Relaxed structures: W3Mo

One point defect at a time was put into W3Mo: Mo vacancy; W vacancy (site 1 of 3); W vacancy (site 3 of 3). The perfect cell has 32 atoms. Its lattice was held, and the atoms relaxed.

W3Mo (I4/mmm), relaxed in r2SCAN+SOC:
{"group": "I4/mmm", "cell": {"a": 4.476, "c": 12.664}, "sites": [["Mo", "4e", 0, 0, 0.375], ["W", "4c", 0, 0.5, 0], ["W", "4d", 0, 0.5, 0.25], ["W", "4e", 0, 0, 0.1249]]}

A neutral Mo vacancy in W3Mo (I4/mmm), 32-atom cell, relaxed in r2SCAN:
{"group": "I4mm", "cell": {"a": 6.327, "c": 25.334}, "sites": [["Mo", "2a", 0, 0, 0.0613], ["Mo", "2a", 0, 0, 0.4375], ["Mo", "2a", 0, 0, 0.5611], ["Mo", "4b", 0, 0.5, 0.1875], ["Mo", "4b", 0, 0.5, 0.313], ["W", "2a", 0, 0, 0.1873], ["W", "2a", 0, 0, 0.3138], ["W", "2a", 0, 0, 0.6876], ["W", "2a", 0, 0, 0.8134], ["W", "4b", 0, 0.5, 0.0621], ["W", "4b", 0, 0.5, 0.4376], ["W", "8c", 0.2478, 0.2478, 0.8756], ["W", "8c", 0.2479, 0.2479, 0.9994], ["W", "8c", 0.2499, 0.2499, 0.2501], ["W", "8c", 0.25, 0.25, 0.1249]]}

A neutral Mo vacancy in W3Mo (I4/mmm), 32-atom cell, relaxed in PBEsol:
{"group": "I4mm", "cell": {"a": 6.294, "c": 25.21}, "sites": [["Mo", "2a", 0, 0, 0.0614], ["Mo", "2a", 0, 0, 0.4375], ["Mo", "2a", 0, 0, 0.561], ["Mo", "4b", 0, 0.5, 0.1875], ["Mo", "4b", 0, 0.5, 0.3131], ["W", "2a", 0, 0, 0.1874], ["W", "2a", 0, 0, 0.3138], ["W", "2a", 0, 0, 0.6875], ["W", "2a", 0, 0, 0.8134], ["W", "4b", 0, 0.5, 0.062], ["W", "4b", 0, 0.5, 0.4376], ["W", "8c", 0.2476, 0.2476, 0.8757], ["W", "8c", 0.2476, 0.2476, 0.9993], ["W", "8c", 0.2499, 0.2499, 0.2502], ["W", "8c", 0.2499, 0.2499, 0.1248]]}

A neutral Mo vacancy in W3Mo (I4/mmm), 32-atom cell, relaxed in r2SCAN+SOC:
{"group": "I4mm", "cell": {"a": 6.329, "c": 25.327}, "sites": [["Mo", "2a", 0, 0, 0.0612], ["Mo", "2a", 0, 0, 0.4375], ["Mo", "2a", 0, 0, 0.5612], ["Mo", "4b", 0, 0.5, 0.1876], ["Mo", "4b", 0, 0.5, 0.3131], ["W", "2a", 0, 0, 0.1873], ["W", "2a", 0, 0, 0.3137], ["W", "2a", 0, 0, 0.6875], ["W", "2a", 0, 0, 0.8134], ["W", "4b", 0, 0.5, 0.062], ["W", "4b", 0, 0.5, 0.4376], ["W", "8c", 0.2477, 0.2477, 0.8757], ["W", "8c", 0.2477, 0.2477, 0.9993], ["W", "8c", 0.2499, 0.2499, 0.2502], ["W", "8c", 0.25, 0.25, 0.6248]]}

A neutral W vacancy (site 1 of 3) in W3Mo (I4/mmm), 32-atom cell, relaxed in r2SCAN:
{"group": "Fmmm", "cell": {"a": 8.948, "b": 8.948, "c": 25.334}, "sites": [["Mo", "16m", 0, 0.2474, 0.4379], ["Mo", "16n", 0.25, 0, 0.3126], ["W", "4a", 0, 0, 0], ["W", "8e", 0.25, 0.25, 0], ["W", "8f", 0.25, 0.25, 0.25], ["W", "8i", 0, 0, 0.1235], ["W", "8i", 0, 0, 0.25], ["W", "8i", 0, 0, 0.3759], ["W", "16j", 0.25, 0.25, 0.1244], ["W", "16m", 0, 0.2499, 0.3125], ["W", "16n", 0.2485, 0, 0.438]]}

A neutral W vacancy (site 1 of 3) in W3Mo (I4/mmm), 32-atom cell, relaxed in PBEsol:
{"group": "Fmmm", "cell": {"a": 8.901, "b": 8.901, "c": 25.21}, "sites": [["Mo", "16m", 0, 0.2472, 0.4381], ["Mo", "16n", 0.25, 0, 0.3127], ["W", "4a", 0, 0, 0], ["W", "8e", 0.25, 0.25, 0], ["W", "8f", 0.25, 0.25, 0.25], ["W", "8i", 0, 0, 0.1234], ["W", "8i", 0, 0, 0.2499], ["W", "8i", 0, 0, 0.3759], ["W", "16j", 0.25, 0.25, 0.1243], ["W", "16m", 0, 0.2499, 0.3126], ["W", "16n", 0.2481, 0, 0.4382]]}

A neutral W vacancy (site 1 of 3) in W3Mo (I4/mmm), 32-atom cell, relaxed in r2SCAN+SOC:
{"group": "Fmmm", "cell": {"a": 8.951, "b": 8.951, "c": 25.327}, "sites": [["Mo", "16m", 0, 0.2477, 0.438], ["Mo", "16n", 0.2499, 0, 0.1873], ["W", "4a", 0, 0, 0], ["W", "8e", 0.25, 0.25, 0], ["W", "8f", 0.25, 0.25, 0.25], ["W", "8i", 0, 0, 0.1235], ["W", "8i", 0, 0, 0.25], ["W", "8i", 0, 0, 0.3759], ["W", "16j", 0.25, 0.25, 0.1244], ["W", "16m", 0, 0.2498, 0.3126], ["W", "16n", 0.2481, 0, 0.4382]]}

A neutral W vacancy (site 3 of 3) in W3Mo (I4/mmm), 32-atom cell, relaxed in r2SCAN:
{"group": "I4mm", "cell": {"a": 6.327, "c": 25.334}, "sites": [["Mo", "2a", 0, 0, 0.0624], ["Mo", "2a", 0, 0, 0.436], ["Mo", "2a", 0, 0, 0.5625], ["Mo", "2a", 0, 0, 0.9364], ["Mo", "4b", 0, 0.5, 0.1881], ["Mo", "4b", 0, 0.5, 0.3126], ["W", "2a", 0, 0, 0.189], ["W", "2a", 0, 0, 0.3125], ["W", "2a", 0, 0, 0.6883], ["W", "4b", 0, 0.5, 0.0625], ["W", "4b", 0, 0.5, 0.4371], ["W", "8c", 0.2475, 0.2475, 0.7506], ["W", "8c", 0.2476, 0.2476, 0.8744], ["W", "8c", 0.2499, 0.2499, 0.1252], ["W", "8c", 0.25, 0.25, 0.9998]]}

A neutral W vacancy (site 3 of 3) in W3Mo (I4/mmm), 32-atom cell, relaxed in PBEsol:
{"group": "I4mm", "cell": {"a": 6.294, "c": 25.21}, "sites": [["Mo", "2a", 0, 0, 0.0625], ["Mo", "2a", 0, 0, 0.4359], ["Mo", "2a", 0, 0, 0.5624], ["Mo", "2a", 0, 0, 0.9365], ["Mo", "4b", 0, 0.5, 0.1882], ["Mo", "4b", 0, 0.5, 0.3126], ["W", "2a", 0, 0, 0.1891], ["W", "2a", 0, 0, 0.3125], ["W", "2a", 0, 0, 0.6883], ["W", "4b", 0, 0.5, 0.0625], ["W", "4b", 0, 0.5, 0.437], ["W", "8c", 0.2472, 0.2472, 0.7507], ["W", "8c", 0.2473, 0.2473, 0.8743], ["W", "8c", 0.2499, 0.2499, 0.1252], ["W", "8c", 0.25, 0.25, 0.9998]]}

A neutral W vacancy (site 3 of 3) in W3Mo (I4/mmm), 32-atom cell, relaxed in r2SCAN+SOC:
{"group": "I4mm", "cell": {"a": 6.329, "c": 25.327}, "sites": [["Mo", "2a", 0, 0, 0.0624], ["Mo", "2a", 0, 0, 0.436], ["Mo", "2a", 0, 0, 0.5624], ["Mo", "2a", 0, 0, 0.9364], ["Mo", "4b", 0, 0.5, 0.1881], ["Mo", "4b", 0, 0.5, 0.3126], ["W", "2a", 0, 0, 0.1889], ["W", "2a", 0, 0, 0.3124], ["W", "2a", 0, 0, 0.6883], ["W", "4b", 0, 0.5, 0.0625], ["W", "4b", 0, 0.5, 0.4371], ["W", "8c", 0.2473, 0.2473, 0.7507], ["W", "8c", 0.2474, 0.2474, 0.8743], ["W", "8c", 0.2498, 0.2498, 0.1252], ["W", "8c", 0.25, 0.25, 0.4998]]}
